Relaxed structures: TiS2

In TiS2, a fraction x of the Ti atoms was replaced by Zr. Every composition used one cell of 12 atoms with 4 of these sites, and the atoms and the lattice relaxed.

TiS2 (Fd-3m), relaxed in vdW-DF2 (VASP):
{"group": "Fd-3m", "origin": 2, "cell": {"a": 10.045}, "sites": [["S", "32e", 0.0033, 0.0033, 0.2467], ["Ti", "16c", 0, 0, 0]]}

ZrTi3S8 (R-3m), relaxed in r2SCAN (VASP):
{"group": "R-3m", "cell": {"a": 6.965, "c": 17.757}, "sites": [["S", "6c", 0, 0, 0.2439], ["S", "18h", 0.0011, 0.5006, 0.7554], ["Ti", "9d", 0, 0.5, 0.5], ["Zr", "3a", 0, 0, 0]]}

ZrTi3S8 (R-3m), relaxed in PBEsol (Quantum ESPRESSO):
{"group": "R-3m", "cell": {"a": 6.825, "c": 17.472}, "sites": [["S", "6c", 0, 0, 0.2459], ["S", "18h", 0.0059, 0.503, 0.2453], ["Ti", "9d", 0, 0.5, 0.5], ["Zr", "3a", 0, 0, 0]]}

ZrTi3S8 (R-3m), relaxed in vdW-DF2 (VASP):
{"group": "R-3m", "cell": {"a": 7.129, "c": 18.141}, "sites": [["S", "6c", 0, 0, 0.2433], ["S", "18h", 0.003, 0.5015, 0.7553], ["Ti", "9d", 0, 0.5, 0.5], ["Zr", "3a", 0, 0, 0]]}

ZrTi3S8 (R-3m), relaxed in LDA (VASP):
{"group": "R-3m", "cell": {"a": 6.749, "c": 17.289}, "sites": [["S", "6c", 0, 0, 0.2468], ["S", "18h", 0.0093, 0.5046, 0.2455], ["Ti", "9d", 0, 0.5, 0.5], ["Zr", "3a", 0, 0, 0]]}

ZrTiS4 (Imma), relaxed in r2SCAN (VASP):
{"group": "Imma", "cell": {"a": 7.004, "b": 7.365, "c": 10.136}, "sites": [["S", "8h", 0, 0.0186, 0.2484], ["S", "8i", 0.2469, 0.25, 0.0081], ["Ti", "4c", 0.25, 0.25, 0.25], ["Zr", "4b", 0, 0, 0.5]]}

ZrTiS4 (Imma), relaxed in PBEsol (Quantum ESPRESSO):
{"group": "Imma", "cell": {"a": 6.861, "b": 7.247, "c": 9.958}, "sites": [["S", "8h", 0, 0.0147, 0.2461], ["S", "8i", 0.2414, 0.25, 0.0059], ["Ti", "4c", 0.25, 0.25, 0.25], ["Zr", "4b", 0, 0, 0.5]]}

ZrTiS4 (Imma), relaxed in vdW-DF2 (VASP):
{"group": "Imma", "cell": {"a": 7.166, "b": 7.518, "c": 10.355}, "sites": [["S", "8h", 0, 0.019, 0.2491], ["S", "8i", 0.2483, 0.25, 0.008], ["Ti", "4c", 0.25, 0.25, 0.25], ["Zr", "4b", 0, 0, 0.5]]}

ZrTiS4 (Imma), relaxed in LDA (VASP):
{"group": "Imma", "cell": {"a": 6.785, "b": 7.175, "c": 9.848}, "sites": [["S", "8h", 0, 0.013, 0.2448], ["S", "8i", 0.2386, 0.25, 0.0047], ["Ti", "4c", 0.25, 0.25, 0.25], ["Zr", "4b", 0, 0, 0.5]]}

Zr3TiS8 (R-3m), relaxed in r2SCAN (VASP):
{"group": "R-3m", "cell": {"a": 7.377, "c": 17.431}, "sites": [["S", "6c", 0, 0, 0.251], ["S", "18h", 0.0178, 0.5089, 0.2472], ["Ti", "3b", 0, 0, 0.5], ["Zr", "9e", 0, 0.5, 0]]}

Zr3TiS8 (R-3m), relaxed in vdW-DF2 (VASP):
{"group": "R-3m", "cell": {"a": 7.527, "c": 17.813}, "sites": [["S", "6c", 0, 0, 0.2514], ["S", "18h", 0.0183, 0.5091, 0.2475], ["Ti", "3b", 0, 0, 0.5], ["Zr", "9e", 0, 0.5, 0]]}

Zr3TiS8 (R-3m), relaxed in LDA (VASP):
{"group": "R-3m", "cell": {"a": 7.182, "c": 16.92}, "sites": [["S", "6c", 0, 0, 0.247], ["S", "18h", 0.0097, 0.5048, 0.2458], ["Ti", "3b", 0, 0, 0.5], ["Zr", "9e", 0, 0.5, 0]]}

ZrS2 (Fd-3m), relaxed in vdW-DF2 (VASP):
{"group": "Fd-3m", "origin": 2, "cell": {"a": 10.668}, "sites": [["S", "32e", 0.0045, 0.0045, 0.2455], ["Zr", "16c", 0, 0, 0]]}
